Relaxed structures: MnBi2Te4

A uniaxial stress strained MnBi2Te4 along [11-20]. Positive strain is tensile. The atoms and the rest of the lattice relaxed, so that the only stress is the imposed one.

MnBi2Te4 (R-3m), spin-polarized, not the ground state, relaxed in PBE+D3(BJ):
{"group": "R-3m", "cell": {"a": 4.28, "c": 40.422}, "sites": [["Bi", "6c", 0, 0, 0.4231], ["Mn", "3a", 0, 0, 0], ["Te", "6c", 0, 0, 0.1335], ["Te", "6c", 0, 0, 0.2964]]}

MnBi2Te4 (R-3m), +1.5% uniaxial strain along [11-20], spin-polarized, not the ground state, relaxed in PBE+D3(BJ):
{"group": "C2/m", "cell": {"a": 7.385, "b": 4.344, "c": 13.634, "beta": 100.83}, "sites": [["Bi", "4i", 0.0766, 0.5, 0.7304], ["Mn", "2a", 0, 0, 0], ["Te", "4i", 0.1336, 0, 0.4006], ["Te", "4i", 0.2048, 0.5, 0.1108]]}

MnBi2Te4 (R-3m), +3% uniaxial strain along [11-20], spin-polarized, not the ground state, relaxed in PBE+D3(BJ):
{"group": "C2/m", "cell": {"a": 7.358, "b": 4.408, "c": 13.569, "beta": 101.25}, "sites": [["Bi", "4i", 0.0762, 0.5, 0.7301], ["Mn", "2a", 0, 0, 0], ["Te", "4i", 0.1337, 0, 0.4007], ["Te", "4i", 0.2062, 0.5, 0.1109]]}

MnBi2Te4 (R-3m), +4.5% uniaxial strain along [11-20], spin-polarized, not the ground state, relaxed in PBE+D3(BJ):
{"group": "C2/m", "cell": {"a": 7.329, "b": 4.473, "c": 13.503, "beta": 101.66}, "sites": [["Bi", "4i", 0.0757, 0.5, 0.7298], ["Mn", "2a", 0, 0, 0], ["Te", "4i", 0.1338, 0, 0.4008], ["Te", "4i", 0.2079, 0.5, 0.111]]}

MnBi2Te4 (R-3m), +4.5% uniaxial strain along [11-20], other dimensions held, spin-polarized, not the ground state, relaxed in PBE+D3(BJ):
{"group": "C2/m", "cell": {"a": 7.413, "b": 4.473, "c": 13.699, "beta": 100.39}, "sites": [["Bi", "4i", 0.0811, 0.5, 0.7327], ["Mn", "2a", 0, 0, 0], ["Te", "4i", 0.126, 0, 0.3954], ["Te", "4i", 0.2072, 0.5, 0.11]]}
